Triclinic In4AlGaP4Sb2 from first principles

In4AlGaP4Sb2 was modelled from In2AlAs2Sb (Cm; itself made from InAs by substitution) by replacing 50% of the Al by Ga in an ordered pattern, then replacing As by P.

We optimised the atoms and lattice with plane-wave r2SCAN in our DFT code. We then ran the hybrid HSE06 (VASP) on the result. For comparison we relaxed it with PBEsol (our DFT code).

Computing times, on virtual CPUs of a shared AMD EPYC server
Method | k-points | One run
r2SCAN (our DFT code) | 5×4×5 | 3.6 min on 1 CPU
PBEsol (our DFT code) | 5×4×5 | 2 min on 1 CPU
r2SCAN+SOC (our DFT code) | 5×4×5 | 4.1 min on 4 CPUs
TASK (VASP) | 5×4×5 | not given
M06-SX (VASP) | 3×3×3 | not given
HSE06 (VASP) | 3×3×3 | not given
One run is the wall time to compute the 12-atom cell from scratch, at fixed geometry with those k-points, plus any analysis of its bands, orbitals and charges, which differs between methods.

Spin-orbit coupling is left out of the properties listed below, though the crystal holds Sb. The formation energy's elemental references include orthorhombic P.

The crystal is triclinic (P1). Its primitive cell in extended XYZ format, in Å:
12
Lattice="-2.5244 4.199 5.4124 2.5245 4.1993 -5.4126 -6.9947 2.0995 -0.0248" pbc="T T T"
Ga -0.737 2.099 1.216
Al -0.735 6.299 1.193
P 2.42 4.202 -5.298
P -0.104 4.196 0.116
P -3.026 6.3 1.773
P -3.03 2.098 1.781
In -1.071 4.195 -2.262
In -3.592 4.203 3.146
In -4.558 6.294 -0.288
In -4.556 2.104 -0.286
Sb -6.387 4.199 3.468
Sb -3.863 4.199 -1.953

At 0 K, r2SCAN finds no imaginary vibration at the zone centre.

Property | Method and value
Band gap (eV) | r2SCAN gives 0.53, HSE06 gives 0.82, PBEsol gives 0.13
Formation energy (eV/atom) | r2SCAN gives −0.340, PBEsol gives −0.190
Volume per atom (Å³) | r2SCAN gives 26.54, PBEsol gives 26.19
Harmonic-mean electron mass (m_e) | r2SCAN gives 0.075

In r2SCAN the gap is direct; the valence edge is mainly Sb p and P p. TASK in the program VASP disagrees on the band gap, giving 1.06 eV.